Relaxed structures: C8H9N3O2S2

In C8H9N3O2S2, every S atom was replaced by Se or Te. Each began in the structure of C8H9N3O2S2, and the atoms and the lattice relaxed within its symmetry.

C8H9N3O2S2 (P-1), relaxed in r2SCAN+D3(BJ) (our DFT code):
{"group": "P-1", "cell": {"a": 7.23, "b": 8.093, "c": 8.383, "alpha": 82.96, "beta": 82.12, "gamma": 82.67}, "sites": [["C", "2i", 0.1583, 0.0275, 0.2406], ["C", "2i", 0.1698, 0.3283, 0.2328], ["C", "2i", 0.1959, 0.467, 0.2994], ["C", "2i", 0.2077, 0.1591, 0.4765], ["C", "2i", 0.2309, 0.4576, 0.4629], ["C", "2i", 0.2312, 0.2955, 0.5508], ["C", "2i", 0.2973, 0.5836, 0.6759], ["C", "2i", 0.3608, 0.7461, 0.9353], ["H", "2i", 0.0157, 0.0359, 0.2101], ["H", "2i", 0.1431, 0.3306, 0.1085], ["H", "2i", 0.1888, 0.5876, 0.2283], ["H", "2i", 0.1906, 0.9145, 0.3209], ["H", "2i", 0.215, 0.0335, 0.5385], ["H", "2i", 0.2231, 0.7389, 0.0051], ["H", "2i", 0.2566, 0.0259, 0.1304], ["H", "2i", 0.4204, 0.8548, 0.9619], ["H", "2i", 0.4554, 0.634, 0.9634], ["N", "2i", 0.1789, 0.1745, 0.3203], ["N", "2i", 0.2601, 0.5967, 0.5222], ["N", "2i", 0.3092, 0.4536, 0.7869], ["O", "2i", 0.097, 0.2302, 0.8555], ["O", "2i", 0.4307, 0.1511, 0.7773], ["S", "2i", 0.2685, 0.2716, 0.7552], ["S", "2i", 0.3401, 0.7791, 0.7231]]}

C8H9N3O2S2 (P-1), relaxed in rVV10 (our DFT code):
{"group": "P-1", "cell": {"a": 7.271, "b": 8.099, "c": 8.394, "alpha": 82.69, "beta": 81.75, "gamma": 82.2}, "sites": [["C", "2i", 0.1573, 0.0257, 0.2397], ["C", "2i", 0.169, 0.3294, 0.2309], ["C", "2i", 0.1952, 0.4684, 0.298], ["C", "2i", 0.2082, 0.1576, 0.4759], ["C", "2i", 0.2309, 0.4581, 0.462], ["C", "2i", 0.2316, 0.2945, 0.5501], ["C", "2i", 0.2979, 0.5841, 0.676], ["C", "2i", 0.3603, 0.7468, 0.9373], ["H", "2i", 0.0128, 0.0332, 0.2138], ["H", "2i", 0.1419, 0.3328, 0.1062], ["H", "2i", 0.1873, 0.59, 0.2264], ["H", "2i", 0.1946, 0.9116, 0.3192], ["H", "2i", 0.216, 0.031, 0.5385], ["H", "2i", 0.2216, 0.7398, 0.007], ["H", "2i", 0.2518, 0.0257, 0.1259], ["H", "2i", 0.4194, 0.8559, 0.964], ["H", "2i", 0.4551, 0.6333, 0.9657], ["N", "2i", 0.1788, 0.1738, 0.3188], ["N", "2i", 0.2602, 0.5978, 0.5215], ["N", "2i", 0.3106, 0.4533, 0.7886], ["O", "2i", 0.0962, 0.2286, 0.859], ["O", "2i", 0.4334, 0.1462, 0.778], ["S", "2i", 0.2694, 0.2693, 0.7563], ["S", "2i", 0.3412, 0.7811, 0.7227]]}

C8H9N3O2S2 (P-1), relaxed in BEEF-vdW (VASP):
{"group": "P-1", "cell": {"a": 7.629, "b": 8.385, "c": 8.624, "alpha": 82.99, "beta": 83.36, "gamma": 83.87}, "sites": [["C", "2i", 0.1774, 0.0298, 0.2448], ["C", "2i", 0.1829, 0.3232, 0.2382], ["C", "2i", 0.2027, 0.459, 0.3044], ["C", "2i", 0.2184, 0.1605, 0.4775], ["C", "2i", 0.2331, 0.4515, 0.4654], ["C", "2i", 0.2365, 0.2939, 0.5508], ["C", "2i", 0.2883, 0.5768, 0.6763], ["C", "2i", 0.3429, 0.7388, 0.9313], ["H", "2i", 0.0455, 0.0362, 0.2065], ["H", "2i", 0.1598, 0.3252, 0.1166], ["H", "2i", 0.1943, 0.5752, 0.2352], ["H", "2i", 0.2016, 0.9218, 0.326], ["H", "2i", 0.2147, 0.7195, 0.9968], ["H", "2i", 0.2254, 0.0398, 0.5382], ["H", "2i", 0.2766, 0.0273, 0.1437], ["H", "2i", 0.3877, 0.8502, 0.9583], ["H", "2i", 0.4407, 0.6387, 0.96], ["N", "2i", 0.193, 0.1739, 0.3237], ["N", "2i", 0.2554, 0.5877, 0.5246], ["N", "2i", 0.3007, 0.4514, 0.7851], ["O", "2i", 0.0988, 0.2316, 0.8425], ["O", "2i", 0.4178, 0.1608, 0.7822], ["S", "2i", 0.2644, 0.2734, 0.7531], ["S", "2i", 0.3229, 0.7686, 0.7233]]}

C8H9N3O2S2 (P-1), relaxed in HSE06+D3(BJ) (our DFT code):
{"group": "P-1", "cell": {"a": 7.32, "b": 8.115, "c": 8.367, "alpha": 82.81, "beta": 82.58, "gamma": 82.36}, "sites": [["C", "2i", 0.1607, 0.027, 0.2437], ["C", "2i", 0.1709, 0.3264, 0.2331], ["C", "2i", 0.1952, 0.4653, 0.2985], ["C", "2i", 0.2113, 0.1595, 0.4768], ["C", "2i", 0.2305, 0.457, 0.462], ["C", "2i", 0.2332, 0.2958, 0.5505], ["C", "2i", 0.296, 0.5831, 0.6741], ["C", "2i", 0.3566, 0.744, 0.9336], ["H", "2i", 0.0189, 0.0343, 0.2148], ["H", "2i", 0.1438, 0.3285, 0.1087], ["H", "2i", 0.1861, 0.5852, 0.2265], ["H", "2i", 0.1951, 0.9145, 0.3244], ["H", "2i", 0.2198, 0.0346, 0.5402], ["H", "2i", 0.2207, 0.7354, 0.0019], ["H", "2i", 0.2553, 0.0245, 0.1327], ["H", "2i", 0.413, 0.853, 0.9615], ["H", "2i", 0.4515, 0.6329, 0.963], ["N", "2i", 0.1816, 0.1737, 0.3212], ["N", "2i", 0.258, 0.5957, 0.5208], ["N", "2i", 0.3091, 0.4538, 0.7848], ["O", "2i", 0.1, 0.2336, 0.8533], ["O", "2i", 0.4281, 0.1523, 0.7796], ["S", "2i", 0.269, 0.2729, 0.7551], ["S", "2i", 0.3379, 0.7772, 0.7215]]}

C8H9N3O2S2 (P-1), relaxed in LDA (CP2K):
{"group": "P-1", "cell": {"a": 7.07, "b": 7.939, "c": 8.22, "alpha": 82.74, "beta": 81.38, "gamma": 81.79}, "sites": [["C", "2i", 0.1549, 0.0209, 0.2431], ["C", "2i", 0.1675, 0.326, 0.2314], ["C", "2i", 0.1942, 0.4672, 0.2983], ["C", "2i", 0.2091, 0.1544, 0.4793], ["C", "2i", 0.2306, 0.4583, 0.4636], ["C", "2i", 0.2317, 0.2936, 0.554], ["C", "2i", 0.3, 0.5865, 0.6783], ["C", "2i", 0.3622, 0.7468, 0.9409], ["H", "2i", 0.0034, 0.026, 0.2244], ["H", "2i", 0.1385, 0.3285, 0.1039], ["H", "2i", 0.1843, 0.5915, 0.2245], ["H", "2i", 0.2013, 0.903, 0.3202], ["H", "2i", 0.2179, 0.7461, 0.0128], ["H", "2i", 0.2188, 0.0249, 0.5443], ["H", "2i", 0.2439, 0.0227, 0.1217], ["H", "2i", 0.4304, 0.8528, 0.9709], ["H", "2i", 0.4544, 0.6265, 0.97], ["N", "2i", 0.1787, 0.1694, 0.3209], ["N", "2i", 0.2602, 0.5998, 0.523], ["N", "2i", 0.3143, 0.4524, 0.7906], ["O", "2i", 0.0871, 0.2352, 0.8647], ["O", "2i", 0.4293, 0.1392, 0.7858], ["S", "2i", 0.267, 0.2698, 0.761], ["S", "2i", 0.345, 0.7833, 0.7257]]}

C8H9N3O2Se2 (P-1), relaxed in rVV10 (our DFT code):
{"group": "P-1", "cell": {"a": 7.428, "b": 8.358, "c": 8.512, "alpha": 83.68, "beta": 82.2, "gamma": 81.4}, "sites": [["C", "2i", 0.1522, 0.0352, 0.2202], ["C", "2i", 0.1604, 0.3297, 0.2231], ["C", "2i", 0.1872, 0.4622, 0.294], ["C", "2i", 0.1961, 0.1585, 0.4592], ["C", "2i", 0.2191, 0.2894, 0.5356], ["C", "2i", 0.2237, 0.449, 0.4562], ["C", "2i", 0.2989, 0.5742, 0.6687], ["C", "2i", 0.3678, 0.7476, 0.9404], ["H", "2i", 0.0111, 0.0432, 0.1925], ["H", "2i", 0.1323, 0.336, 0.1], ["H", "2i", 0.1801, 0.5809, 0.2264], ["H", "2i", 0.1894, 0.924, 0.2963], ["H", "2i", 0.2025, 0.0353, 0.5177], ["H", "2i", 0.2314, 0.7425, 0.0064], ["H", "2i", 0.2459, 0.0359, 0.1094], ["H", "2i", 0.4274, 0.8508, 0.9699], ["H", "2i", 0.459, 0.6342, 0.9623], ["N", "2i", 0.1699, 0.1772, 0.3038], ["N", "2i", 0.2572, 0.5818, 0.5181], ["N", "2i", 0.3178, 0.4589, 0.7878], ["O", "2i", 0.0769, 0.2241, 0.8751], ["O", "2i", 0.4423, 0.1161, 0.7777], ["Se", "2i", 0.2654, 0.2588, 0.7553], ["Se", "2i", 0.346, 0.7869, 0.7109]]}

C8H9N3O2Se2 (P-1), relaxed in BEEF-vdW (VASP):
{"group": "P-1", "cell": {"a": 7.852, "b": 8.677, "c": 8.71, "alpha": 84.33, "beta": 83.37, "gamma": 81.96}, "sites": [["C", "2i", 0.1657, 0.0409, 0.2192], ["C", "2i", 0.1717, 0.3238, 0.2259], ["C", "2i", 0.1932, 0.452, 0.2972], ["C", "2i", 0.208, 0.1599, 0.4549], ["C", "2i", 0.2263, 0.4404, 0.4564], ["C", "2i", 0.2269, 0.2863, 0.5316], ["C", "2i", 0.2903, 0.5636, 0.6669], ["C", "2i", 0.3561, 0.7396, 0.9313], ["H", "2i", 0.0342, 0.0491, 0.1881], ["H", "2i", 0.1462, 0.3298, 0.1059], ["H", "2i", 0.1847, 0.5655, 0.233], ["H", "2i", 0.197, 0.9347, 0.2933], ["H", "2i", 0.2149, 0.0423, 0.5101], ["H", "2i", 0.2309, 0.7291, 0.9965], ["H", "2i", 0.2562, 0.0405, 0.1149], ["H", "2i", 0.4062, 0.8434, 0.9578], ["H", "2i", 0.4478, 0.6362, 0.9538], ["N", "2i", 0.1826, 0.1773, 0.303], ["N", "2i", 0.2527, 0.5692, 0.519], ["N", "2i", 0.3085, 0.454, 0.7826], ["O", "2i", 0.0851, 0.2234, 0.8558], ["O", "2i", 0.4332, 0.128, 0.7754], ["Se", "2i", 0.2647, 0.2598, 0.7481], ["Se", "2i", 0.3293, 0.7704, 0.7082]]}

C8H9N3O2Se2 (P-1), relaxed in HSE06+D3(BJ) (our DFT code):
{"group": "P-1", "cell": {"a": 7.465, "b": 8.345, "c": 8.456, "alpha": 83.99, "beta": 83.05, "gamma": 81.4}, "sites": [["C", "2i", 0.1527, 0.0339, 0.2244], ["C", "2i", 0.1618, 0.325, 0.2242], ["C", "2i", 0.1872, 0.4582, 0.2934], ["C", "2i", 0.2006, 0.1586, 0.4597], ["C", "2i", 0.2226, 0.2897, 0.5358], ["C", "2i", 0.224, 0.4474, 0.4553], ["C", "2i", 0.2977, 0.5734, 0.6664], ["C", "2i", 0.3618, 0.746, 0.9361], ["H", "2i", 0.0103, 0.036, 0.207], ["H", "2i", 0.1335, 0.3292, 0.1011], ["H", "2i", 0.1788, 0.5752, 0.2249], ["H", "2i", 0.2023, 0.9238, 0.2956], ["H", "2i", 0.2083, 0.0367, 0.5191], ["H", "2i", 0.2272, 0.7421, 0.0003], ["H", "2i", 0.2331, 0.0389, 0.1086], ["H", "2i", 0.4207, 0.8484, 0.967], ["H", "2i", 0.4512, 0.6335, 0.9609], ["N", "2i", 0.1728, 0.1751, 0.3057], ["N", "2i", 0.2554, 0.5801, 0.5165], ["N", "2i", 0.3169, 0.4575, 0.7828], ["O", "2i", 0.086, 0.229, 0.8679], ["O", "2i", 0.4395, 0.125, 0.7778], ["Se", "2i", 0.2677, 0.2632, 0.7523], ["Se", "2i", 0.3433, 0.7819, 0.7095]]}

C8H9N3O2Se2 (P-1), relaxed in LDA (CP2K):
{"group": "P-1", "cell": {"a": 7.201, "b": 8.198, "c": 8.326, "alpha": 83.77, "beta": 82.06, "gamma": 81.43}, "sites": [["C", "2i", 0.1499, 0.0287, 0.2253], ["C", "2i", 0.1566, 0.3248, 0.2247], ["C", "2i", 0.1843, 0.4601, 0.2946], ["C", "2i", 0.1963, 0.1549, 0.4645], ["C", "2i", 0.2186, 0.2891, 0.5401], ["C", "2i", 0.2228, 0.4494, 0.458], ["C", "2i", 0.301, 0.5773, 0.671], ["C", "2i", 0.368, 0.7481, 0.9446], ["H", "2i", 0.0013, 0.0317, 0.2055], ["H", "2i", 0.1252, 0.3288, 0.0989], ["H", "2i", 0.174, 0.5809, 0.2241], ["H", "2i", 0.1994, 0.9147, 0.2982], ["H", "2i", 0.2049, 0.0295, 0.5263], ["H", "2i", 0.2256, 0.7478, 0.0122], ["H", "2i", 0.237, 0.0328, 0.1061], ["H", "2i", 0.4358, 0.8487, 0.978], ["H", "2i", 0.4567, 0.629, 0.967], ["N", "2i", 0.1688, 0.1716, 0.3075], ["N", "2i", 0.2572, 0.584, 0.5196], ["N", "2i", 0.3216, 0.4593, 0.7907], ["O", "2i", 0.0678, 0.2329, 0.8818], ["O", "2i", 0.4375, 0.1128, 0.7869], ["Se", "2i", 0.2629, 0.2616, 0.7605], ["Se", "2i", 0.3489, 0.7897, 0.7144]]}

C8H9N3O2Se2 (P-1), held on the lattice of C8H9N3O2S2, relaxed in r2SCAN+D3(BJ) (our DFT code):
{"group": "P-1", "cell": {"a": 7.229, "b": 8.09, "c": 8.397, "alpha": 82.79, "beta": 82.19, "gamma": 82.8}, "sites": [["C", "2i", 0.1469, 0.0384, 0.2221], ["C", "2i", 0.16, 0.3397, 0.2205], ["C", "2i", 0.1852, 0.1649, 0.4621], ["C", "2i", 0.1914, 0.4751, 0.2898], ["C", "2i", 0.2139, 0.2982, 0.5374], ["C", "2i", 0.2257, 0.4612, 0.4539], ["C", "2i", 0.3019, 0.5882, 0.6668], ["C", "2i", 0.371, 0.7597, 0.9374], ["H", "2i", 0.0098, 0.0488, 0.1805], ["H", "2i", 0.1345, 0.3457, 0.0958], ["H", "2i", 0.1701, 0.9253, 0.3047], ["H", "2i", 0.1865, 0.0387, 0.5231], ["H", "2i", 0.1911, 0.5963, 0.2196], ["H", "2i", 0.2303, 0.759, 0.0022], ["H", "2i", 0.2547, 0.035, 0.119], ["H", "2i", 0.4387, 0.8618, 0.9677], ["H", "2i", 0.4552, 0.6408, 0.9625], ["N", "2i", 0.1615, 0.1842, 0.3053], ["N", "2i", 0.2636, 0.5969, 0.514], ["N", "2i", 0.3133, 0.4681, 0.7875], ["O", "2i", 0.0826, 0.2179, 0.8782], ["O", "2i", 0.4496, 0.1309, 0.7728], ["Se", "2i", 0.2662, 0.2655, 0.7548], ["Se", "2i", 0.3555, 0.8023, 0.7076]]}

C8H9N3O2Se2 (P-1), held on the lattice of C8H9N3O2S2, relaxed in rVV10 (our DFT code):
{"group": "P-1", "cell": {"a": 7.259, "b": 8.115, "c": 8.397, "alpha": 82.57, "beta": 81.8, "gamma": 82.48}, "sites": [["C", "2i", 0.1451, 0.0365, 0.221], ["C", "2i", 0.1579, 0.3404, 0.2178], ["C", "2i", 0.1837, 0.1642, 0.4613], ["C", "2i", 0.1903, 0.4758, 0.2872], ["C", "2i", 0.2128, 0.2979, 0.5359], ["C", "2i", 0.2252, 0.4615, 0.4521], ["C", "2i", 0.303, 0.5888, 0.6658], ["C", "2i", 0.3711, 0.7591, 0.9402], ["H", "2i", 0.006, 0.0454, 0.1827], ["H", "2i", 0.1314, 0.3472, 0.0926], ["H", "2i", 0.172, 0.9231, 0.3044], ["H", "2i", 0.1854, 0.0376, 0.5232], ["H", "2i", 0.1896, 0.5976, 0.2161], ["H", "2i", 0.229, 0.7595, 0.0045], ["H", "2i", 0.2509, 0.0337, 0.1147], ["H", "2i", 0.4397, 0.86, 0.9718], ["H", "2i", 0.454, 0.6384, 0.9645], ["N", "2i", 0.1598, 0.1837, 0.3033], ["N", "2i", 0.2637, 0.5975, 0.5123], ["N", "2i", 0.3164, 0.4695, 0.7888], ["O", "2i", 0.079, 0.217, 0.8831], ["O", "2i", 0.4525, 0.1241, 0.7728], ["Se", "2i", 0.2666, 0.2634, 0.7561], ["Se", "2i", 0.3576, 0.8053, 0.7065]]}

C8H9N3O2Se2 (P-1), held on the lattice of C8H9N3O2S2, relaxed in BEEF-vdW (VASP):
{"group": "P-1", "cell": {"a": 7.677, "b": 8.364, "c": 8.599, "alpha": 83.21, "beta": 82.8, "gamma": 83.09}, "sites": [["C", "2i", 0.1537, 0.0448, 0.2214], ["C", "2i", 0.1669, 0.3382, 0.2226], ["C", "2i", 0.1948, 0.4699, 0.2923], ["C", "2i", 0.1951, 0.1676, 0.4578], ["C", "2i", 0.2208, 0.2973, 0.5328], ["C", "2i", 0.2277, 0.4567, 0.4535], ["C", "2i", 0.2973, 0.5818, 0.6646], ["C", "2i", 0.3627, 0.7551, 0.9321], ["H", "2i", 0.0242, 0.0563, 0.1803], ["H", "2i", 0.142, 0.3452, 0.1009], ["H", "2i", 0.1729, 0.9356, 0.3022], ["H", "2i", 0.1921, 0.5875, 0.225], ["H", "2i", 0.1973, 0.0457, 0.5162], ["H", "2i", 0.2312, 0.7473, 0.9943], ["H", "2i", 0.2552, 0.04, 0.1216], ["H", "2i", 0.419, 0.8592, 0.9612], ["H", "2i", 0.4487, 0.6446, 0.9572], ["N", "2i", 0.1704, 0.1865, 0.3039], ["N", "2i", 0.2605, 0.5891, 0.5144], ["N", "2i", 0.31, 0.4671, 0.7837], ["O", "2i", 0.088, 0.2191, 0.8658], ["O", "2i", 0.4422, 0.1349, 0.7699], ["Se", "2i", 0.2666, 0.266, 0.7496], ["Se", "2i", 0.3465, 0.7932, 0.7046]]}

C8H9N3O2Se2 (P-1), held on the lattice of C8H9N3O2S2, relaxed in HSE06+D3(BJ) (our DFT code):
{"group": "P-1", "cell": {"a": 7.306, "b": 8.108, "c": 8.386, "alpha": 82.62, "beta": 82.31, "gamma": 82.58}, "sites": [["C", "2i", 0.1482, 0.0386, 0.2254], ["C", "2i", 0.1609, 0.3387, 0.2212], ["C", "2i", 0.1892, 0.1656, 0.4624], ["C", "2i", 0.191, 0.4742, 0.2892], ["C", "2i", 0.2167, 0.2989, 0.5371], ["C", "2i", 0.2258, 0.4612, 0.4531], ["C", "2i", 0.3012, 0.5881, 0.6648], ["C", "2i", 0.3654, 0.7574, 0.9359], ["H", "2i", 0.0103, 0.0471, 0.188], ["H", "2i", 0.1346, 0.3445, 0.0966], ["H", "2i", 0.1757, 0.9259, 0.3078], ["H", "2i", 0.1886, 0.595, 0.2182], ["H", "2i", 0.1919, 0.04, 0.5244], ["H", "2i", 0.2255, 0.7566, 0.9989], ["H", "2i", 0.2511, 0.0356, 0.1196], ["H", "2i", 0.4312, 0.859, 0.968], ["H", "2i", 0.4489, 0.6387, 0.9624], ["N", "2i", 0.1642, 0.1841, 0.3065], ["N", "2i", 0.2618, 0.5966, 0.5128], ["N", "2i", 0.3139, 0.4678, 0.7845], ["O", "2i", 0.0853, 0.2214, 0.8759], ["O", "2i", 0.4464, 0.1318, 0.7744], ["Se", "2i", 0.267, 0.2671, 0.754], ["Se", "2i", 0.3545, 0.8003, 0.7063]]}

C8H9N3O2Se2 (P-1), held on the lattice of C8H9N3O2S2, relaxed in LDA (CP2K):
{"group": "P-1", "cell": {"a": 7.039, "b": 7.931, "c": 8.246, "alpha": 82.32, "beta": 81.44, "gamma": 82.38}, "sites": [["C", "2i", 0.1425, 0.0303, 0.2274], ["C", "2i", 0.1552, 0.3369, 0.2199], ["C", "2i", 0.1825, 0.1606, 0.467], ["C", "2i", 0.1885, 0.4752, 0.288], ["C", "2i", 0.2118, 0.2975, 0.5403], ["C", "2i", 0.2247, 0.4627, 0.4536], ["C", "2i", 0.3058, 0.5921, 0.667], ["C", "2i", 0.3706, 0.7585, 0.9425], ["H", "2i", 0.0047, 0.965, 0.8038], ["H", "2i", 0.1269, 0.3419, 0.0921], ["H", "2i", 0.1807, 0.913, 0.3089], ["H", "2i", 0.186, 0.0308, 0.5323], ["H", "2i", 0.1863, 0.6001, 0.2138], ["H", "2i", 0.2222, 0.7638, 0.0074], ["H", "2i", 0.2434, 0.0309, 0.1126], ["H", "2i", 0.447, 0.856, 0.9788], ["H", "2i", 0.4496, 0.6311, 0.9669], ["N", "2i", 0.1583, 0.1787, 0.3077], ["N", "2i", 0.2645, 0.6007, 0.513], ["N", "2i", 0.3202, 0.4692, 0.7905], ["O", "2i", 0.073, 0.2213, 0.8905], ["O", "2i", 0.4516, 0.1192, 0.779], ["Se", "2i", 0.2655, 0.2642, 0.7603], ["Se", "2i", 0.3621, 0.8085, 0.7085]]}
